Relaxed structures: ScInAl2N4

Biaxial strain was applied to ScInAl2N4 in the (0001) plane. Positive strain is tensile. The atoms and the rest of the lattice relaxed, so that the only stress is the imposed one.

ScInAl2N4 (R-3m), relaxed in LDA (VASP):
{"group": "R-3m", "cell": {"a": 3.031, "c": 29.771}, "sites": [["Al", "6c", 0, 0, 0.2481], ["In", "3a", 0, 0, 0], ["N", "6c", 0, 0, 0.1228], ["N", "6c", 0, 0, 0.3817], ["Sc", "3b", 0, 0, 0.5]]}

ScInAl2N4 (R-3m), -1.2% biaxial strain in the (0001) plane, relaxed in r2SCAN (VASP):
{"group": "R-3m", "cell": {"a": 3.021, "c": 30.199}, "sites": [["Al", "6c", 0, 0, 0.2483], ["In", "3a", 0, 0, 0], ["N", "6c", 0, 0, 0.1223], ["N", "6c", 0, 0, 0.3816], ["Sc", "3b", 0, 0, 0.5]]}

ScInAl2N4 (R-3m), -1.2% biaxial strain in the (0001) plane, relaxed in PBEsol (Quantum ESPRESSO):
{"group": "R-3m", "cell": {"a": 3.016, "c": 30.091}, "sites": [["Al", "6c", 0, 0, 0.2481], ["In", "3a", 0, 0, 0], ["N", "6c", 0, 0, 0.1228], ["N", "6c", 0, 0, 0.3816], ["Sc", "3b", 0, 0, 0.5]]}

ScInAl2N4 (R-3m), -1.2% biaxial strain in the (0001) plane, relaxed in LDA (VASP):
{"group": "R-3m", "cell": {"a": 2.995, "c": 29.915}, "sites": [["Al", "6c", 0, 0, 0.2481], ["In", "3a", 0, 0, 0], ["N", "6c", 0, 0, 0.1227], ["N", "6c", 0, 0, 0.3818], ["Sc", "3b", 0, 0, 0.5]]}

ScInAl2N4 (R-3m), -2.4% biaxial strain in the (0001) plane, relaxed in r2SCAN (VASP):
{"group": "R-3m", "cell": {"a": 2.984, "c": 30.328}, "sites": [["Al", "6c", 0, 0, 0.2483], ["In", "3a", 0, 0, 0], ["N", "6c", 0, 0, 0.1222], ["N", "6c", 0, 0, 0.3817], ["Sc", "3b", 0, 0, 0.5]]}

ScInAl2N4 (R-3m), -2.4% biaxial strain in the (0001) plane, relaxed in PBEsol (Quantum ESPRESSO):
{"group": "R-3m", "cell": {"a": 2.979, "c": 30.229}, "sites": [["Al", "6c", 0, 0, 0.2481], ["In", "3a", 0, 0, 0], ["N", "6c", 0, 0, 0.1227], ["N", "6c", 0, 0, 0.3817], ["Sc", "3b", 0, 0, 0.5]]}

ScInAl2N4 (R-3m), -2.4% biaxial strain in the (0001) plane, relaxed in LDA (VASP):
{"group": "R-3m", "cell": {"a": 2.959, "c": 30.06}, "sites": [["Al", "6c", 0, 0, 0.2481], ["In", "3a", 0, 0, 0], ["N", "6c", 0, 0, 0.1226], ["N", "6c", 0, 0, 0.3818], ["Sc", "3b", 0, 0, 0.5]]}

ScInAl2N4 (R-3m), -3.6% biaxial strain in the (0001) plane, relaxed in r2SCAN (VASP):
{"group": "R-3m", "cell": {"a": 2.947, "c": 30.459}, "sites": [["Al", "6c", 0, 0, 0.2483], ["In", "3a", 0, 0, 0], ["N", "6c", 0, 0, 0.1222], ["N", "6c", 0, 0, 0.3818], ["Sc", "3b", 0, 0, 0.5]]}

ScInAl2N4 (R-3m), -3.6% biaxial strain in the (0001) plane, relaxed in PBEsol (Quantum ESPRESSO):
{"group": "R-3m", "cell": {"a": 2.942, "c": 30.37}, "sites": [["Al", "6c", 0, 0, 0.2481], ["In", "3a", 0, 0, 0], ["N", "6c", 0, 0, 0.1226], ["N", "6c", 0, 0, 0.3818], ["Sc", "3b", 0, 0, 0.5]]}

ScInAl2N4 (R-3m), -3.6% biaxial strain in the (0001) plane, relaxed in LDA (VASP):
{"group": "R-3m", "cell": {"a": 2.922, "c": 30.208}, "sites": [["Al", "6c", 0, 0, 0.2481], ["In", "3a", 0, 0, 0], ["N", "6c", 0, 0, 0.1225], ["N", "6c", 0, 0, 0.3819], ["Sc", "3b", 0, 0, 0.5]]}

ScInAl2N4 (R-3m), -3.6% biaxial strain in the (0001) plane, other dimensions held, relaxed in r2SCAN (VASP):
{"group": "R-3m", "cell": {"a": 2.947, "c": 30.073}, "sites": [["Al", "6c", 0, 0, 0.2483], ["In", "3a", 0, 0, 0], ["N", "6c", 0, 0, 0.1221], ["N", "6c", 0, 0, 0.3818], ["Sc", "3b", 0, 0, 0.5]]}

ScInAl2N4 (R-3m), -3.6% biaxial strain in the (0001) plane, other dimensions held, relaxed in PBEsol (Quantum ESPRESSO):
{"group": "R-3m", "cell": {"a": 2.942, "c": 29.953}, "sites": [["Al", "6c", 0, 0, 0.2481], ["In", "3a", 0, 0, 0], ["N", "6c", 0, 0, 0.1226], ["N", "6c", 0, 0, 0.3818], ["Sc", "3b", 0, 0, 0.5]]}

ScInAl2N4 (R-3m), -3.6% biaxial strain in the (0001) plane, other dimensions held, relaxed in LDA (VASP):
{"group": "R-3m", "cell": {"a": 2.922, "c": 29.772}, "sites": [["Al", "6c", 0, 0, 0.2481], ["In", "3a", 0, 0, 0], ["N", "6c", 0, 0, 0.1225], ["N", "6c", 0, 0, 0.3819], ["Sc", "3b", 0, 0, 0.5]]}
